Relaxed structures: AlBAs2

One point defect at a time was put into AlBAs2: Al vacancy (site 2 of 2); As-on-Al antisite (site 2 of 2). The perfect cell has 72 atoms. Its lattice was held, and the atoms relaxed.

AlBAs2 (R3m), relaxed in PBEsol:
{"group": "R3m", "cell": {"a": 3.674, "c": 36.998}, "sites": [["Al", "3a", 0, 0, 0.2554], ["Al", "3a", 0, 0, 0.4958], ["As", "3a", 0, 0, 0.0619], ["As", "3a", 0, 0, 0.3221], ["As", "3a", 0, 0, 0.5613], ["As", "3a", 0, 0, 0.8018], ["B", "3a", 0, 0, 0.0061], ["B", "3a", 0, 0, 0.7458]]}

A neutral Al vacancy (site 2 of 2) in AlBAs2 (R3m), 72-atom cell, relaxed in r2SCAN:
71
Lattice="-11.085 0 0 -5.5425 -9.5999 0 0 -2.1333 12.3226" pbc="T T T"
B -12.935 -9.595 0.212
B -9.237 -9.605 0.224
B -5.54 -9.595 0.212
B -11.093 -6.401 0.219
B -7.382 -6.401 0.219
B -9.237 -3.197 0.203
B -5.546 -3.197 0.245
B -1.844 -3.197 0.245
B -3.695 -6.412 0.251
As -12.934 -9.6 2.268
As -9.237 -9.6 2.292
As -5.541 -9.6 2.268
As -11.086 -6.4 2.288
As -7.389 -6.4 2.288
As -3.695 -6.405 2.322
As -9.237 -3.197 2.263
As -5.547 -3.197 2.321
As -1.843 -3.197 2.321
B -11.091 -8.537 2.937
B -7.384 -8.537 2.937
B -9.237 -5.328 2.933
B -14.78 -8.572 2.973
B -12.93 -5.335 2.965
B -5.544 -5.335 2.965
B -11.053 -2.114 2.971
B -7.422 -2.114 2.971
B -3.695 -2.13 2.967
As -14.78 -8.874 5.022
As -11.093 -8.538 5.015
As -7.382 -8.538 5.015
As -12.916 -5.342 5.039
As -9.237 -5.324 5.011
As -5.559 -5.342 5.039
As -3.695 -2.114 5.043
As -10.791 -1.964 5.021
As -7.684 -1.964 5.021
Al -13.009 -7.551 5.997
Al -5.465 -7.551 5.997
Al -9.237 -7.466 6.022
Al -3.695 -4.269 6.012
Al -11.05 -4.161 5.996
Al -7.425 -4.161 5.996
Al -5.654 -1.09 6.002
Al -1.736 -1.09 6.002
As -14.78 -10.663 8.143
As -11.118 -10.649 8.436
As -7.357 -10.649 8.436
As -12.936 -7.5 8.429
As -9.237 -7.466 8.441
As -5.539 -7.5 8.429
As -3.695 -4.271 8.436
As -11.054 -4.249 8.429
As -7.421 -4.249 8.429
Al -13.064 -9.67 9.411
Al -5.411 -9.67 9.411
Al -9.237 -9.613 9.422
Al -11.1 -6.393 9.419
Al -7.375 -6.393 9.419
Al -3.695 -6.415 9.433
Al -5.554 -3.197 9.42
Al -1.836 -3.197 9.42
Al -9.237 -3.051 9.404
As -12.939 -9.599 11.883
As -9.237 -9.602 11.89
As -5.536 -9.599 11.883
As -11.091 -6.399 11.887
As -7.384 -6.399 11.887
As -3.695 -6.402 11.911
As -9.237 -3.194 11.872
As -5.543 -3.202 11.889
As -1.847 -3.202 11.889

A neutral Al vacancy (site 2 of 2) in AlBAs2 (R3m), 72-atom cell, relaxed in PBEsol:
71
Lattice="-11.0226 0 0 -5.5113 -9.5458 0 0 -2.1213 12.3326" pbc="T T T"
B -9.185 -9.551 0.232
B -12.863 -9.54 0.215
B -5.508 -9.54 0.215
B -11.032 -6.366 0.219
B -7.339 -6.366 0.219
B -9.185 -3.177 0.2
B -3.674 -6.378 0.26
B -5.515 -3.177 0.257
B -1.833 -3.177 0.257
As -12.862 -9.546 2.27
As -9.185 -9.547 2.298
As -5.509 -9.546 2.27
As -11.027 -6.366 2.288
As -7.344 -6.366 2.288
As -3.674 -6.374 2.331
As -9.185 -3.175 2.261
As -5.519 -3.177 2.332
As -1.829 -3.177 2.332
B -11.03 -8.49 2.93
B -7.341 -8.49 2.93
B -9.185 -5.297 2.918
B -14.697 -8.524 2.967
B -12.858 -5.306 2.957
B -5.513 -5.306 2.957
B -10.989 -2.101 2.964
B -7.382 -2.101 2.964
B -3.674 -2.117 2.962
As -14.697 -8.881 5.016
As -11.038 -8.494 5.004
As -7.333 -8.494 5.004
As -12.84 -5.315 5.026
As -9.185 -5.287 4.992
As -5.531 -5.315 5.026
As -3.674 -2.099 5.033
As -10.681 -1.925 5.014
As -7.69 -1.925 5.014
Al -12.955 -7.511 6
Al -5.416 -7.511 6
Al -9.185 -7.423 6.03
Al -3.674 -4.246 6.015
Al -10.992 -4.121 5.996
Al -7.379 -4.121 5.996
Al -5.635 -1.098 6.005
Al -1.713 -1.098 6.005
As -14.697 -10.603 8.044
As -11.062 -10.583 8.442
As -7.309 -10.583 8.442
As -12.863 -7.465 8.435
As -5.508 -7.465 8.435
As -10.984 -4.222 8.431
As -7.387 -4.222 8.431
As -3.674 -4.25 8.44
As -9.185 -7.422 8.45
Al -13.023 -9.633 9.421
Al -5.348 -9.633 9.421
Al -5.523 -3.179 9.446
Al -1.825 -3.179 9.446
Al -9.185 -2.996 9.411
Al -9.185 -9.562 9.452
Al -11.042 -6.354 9.45
Al -7.329 -6.354 9.45
Al -3.674 -6.381 9.467
As -12.873 -9.547 11.903
As -9.185 -9.549 11.921
As -5.498 -9.547 11.903
As -11.03 -6.362 11.917
As -7.341 -6.362 11.917
As -3.674 -6.367 11.949
As -9.185 -3.169 11.889
As -5.512 -3.184 11.919
As -1.837 -3.184 11.919

A neutral As-on-Al antisite (site 2 of 2) in AlBAs2 (R3m), 72-atom cell, relaxed in r2SCAN:
72
Lattice="-11.085 0 0 -5.5425 -9.5999 0 0 -2.1333 12.3226" pbc="T T T"
B -12.92 -9.6 0.204
B -9.237 -9.598 0.211
B -5.555 -9.6 0.204
B -3.695 -6.383 0.209
B -9.237 -3.221 0.234
B -5.536 -3.205 0.194
B -1.854 -3.205 0.194
B -11.074 -6.393 0.255
B -7.401 -6.393 0.255
As -12.922 -9.598 2.256
As -9.237 -9.6 2.278
As -5.553 -9.598 2.256
As -11.068 -6.39 2.309
As -7.407 -6.39 2.309
As -3.695 -6.384 2.268
As -9.237 -3.228 2.281
As -5.533 -3.205 2.26
As -1.857 -3.205 2.26
B -14.78 -8.529 2.86
B -11.079 -8.531 2.929
B -7.396 -8.531 2.929
B -12.929 -5.33 2.933
B -5.546 -5.33 2.933
B -11.088 -2.139 2.872
B -7.387 -2.139 2.872
B -3.695 -2.133 2.923
B -9.237 -5.335 2.976
As -14.78 -8.514 4.909
As -11.101 -2.144 4.923
As -7.374 -2.144 4.923
As -11.076 -8.532 5.007
As -7.399 -8.532 5.007
As -12.935 -5.325 5.015
As -9.237 -5.34 5.048
As -5.54 -5.325 5.015
As -3.695 -2.137 5.008
Al -12.925 -7.48 5.994
Al -9.237 -7.474 6.035
Al -5.55 -7.48 5.994
Al -11.074 -4.261 6.022
Al -7.401 -4.261 6.022
Al -3.695 -4.264 6.017
As -9.238 -1.062 5.962
Al -5.55 -1.055 6.006
Al -1.84 -1.055 6.006
As -11.104 -10.657 8.421
As -7.371 -10.657 8.421
As -12.935 -7.492 8.408
As -5.54 -7.492 8.408
As -11.071 -4.254 8.434
As -7.404 -4.254 8.434
As -3.695 -4.265 8.434
As -9.237 -7.47 8.451
As -14.78 -10.669 8.835
Al -9.237 -9.617 9.418
Al -11.102 -6.399 9.409
Al -7.373 -6.399 9.409
Al -3.695 -6.415 9.394
Al -5.549 -3.192 9.412
Al -1.841 -3.192 9.412
Al -12.903 -9.581 9.513
Al -5.572 -9.581 9.513
Al -9.237 -3.235 9.519
As -12.893 -9.573 11.932
As -9.237 -9.596 11.896
As -5.582 -9.573 11.932
As -11.084 -6.407 11.884
As -7.391 -6.407 11.884
As -3.695 -6.402 11.858
As -9.237 -3.244 11.934
As -5.538 -3.199 11.874
As -1.852 -3.199 11.874

A neutral As-on-Al antisite (site 2 of 2) in AlBAs2 (R3m), 72-atom cell, relaxed in PBEsol:
72
Lattice="-11.0226 0 0 -5.5113 -9.5458 0 0 -2.1213 12.3326" pbc="T T T"
B -12.849 -9.545 0.208
B -9.185 -9.544 0.216
B -5.522 -9.545 0.208
B -3.674 -6.349 0.211
B -9.185 -3.204 0.239
B -5.506 -3.186 0.198
B -1.843 -3.186 0.198
B -11.01 -6.356 0.258
B -7.361 -6.356 0.258
As -12.85 -9.544 2.258
As -9.185 -9.546 2.279
As -5.52 -9.544 2.258
As -11.006 -6.354 2.311
As -7.365 -6.354 2.311
As -3.674 -6.348 2.269
As -9.185 -3.209 2.284
As -5.503 -3.186 2.262
As -1.846 -3.186 2.262
B -14.697 -8.482 2.852
B -11.017 -8.483 2.919
B -7.354 -8.483 2.919
B -12.856 -5.299 2.922
B -5.515 -5.299 2.922
B -11.023 -2.126 2.865
B -7.348 -2.126 2.865
B -3.674 -2.121 2.913
B -9.185 -5.305 2.97
As -14.697 -8.459 4.895
As -11.04 -2.132 4.912
As -7.331 -2.132 4.912
As -11.012 -8.483 4.989
As -7.359 -8.483 4.989
As -12.864 -5.292 4.995
As -9.185 -5.312 5.034
As -5.507 -5.292 4.995
As -3.674 -2.127 4.988
Al -12.851 -7.434 5.996
Al -9.185 -7.434 6.046
Al -5.52 -7.434 5.996
Al -11.013 -4.237 6.026
Al -7.358 -4.237 6.026
Al -3.674 -4.239 6.025
As -9.185 -1.051 5.983
Al -5.518 -1.049 6.008
Al -1.831 -1.049 6.008
As -11.042 -10.598 8.421
As -7.328 -10.598 8.421
As -12.863 -7.453 8.406
As -5.508 -7.453 8.406
As -11.008 -4.232 8.436
As -7.363 -4.232 8.436
As -3.674 -4.242 8.441
As -9.185 -7.43 8.461
As -14.697 -10.613 8.796
Al -9.185 -9.567 9.444
Al -11.043 -6.365 9.436
Al -7.328 -6.365 9.436
Al -3.674 -6.382 9.419
Al -5.518 -3.174 9.437
Al -1.83 -3.174 9.437
Al -12.828 -9.526 9.536
Al -5.543 -9.526 9.536
Al -9.185 -3.224 9.546
As -9.185 -9.542 11.923
As -11.022 -6.371 11.912
As -7.349 -6.371 11.912
As -3.674 -6.366 11.884
As -5.507 -3.18 11.901
As -1.841 -3.18 11.901
As -12.824 -9.521 11.958
As -5.547 -9.521 11.958
As -9.185 -3.221 11.962
